Relaxed structures: BaAl2B2O7

In BaAl2B2O7, a fraction x of the Al atoms was replaced by Sc. Every composition used one cell of 12 atoms with 2 of these sites, and the atoms and the lattice relaxed.

BaAl2B2O7 (R32), relaxed in PBE (VASP):
{"group": "R32", "cell": {"a": 5.043, "c": 24.893}, "sites": [["Al", "6c", 0, 0, 0.4321], ["B", "6c", 0, 0, 0.2624], ["Ba", "3a", 0, 0, 0], ["O", "3b", 0, 0, 0.5], ["O", "18f", 0.0278, 0.5829, 0.932]]}
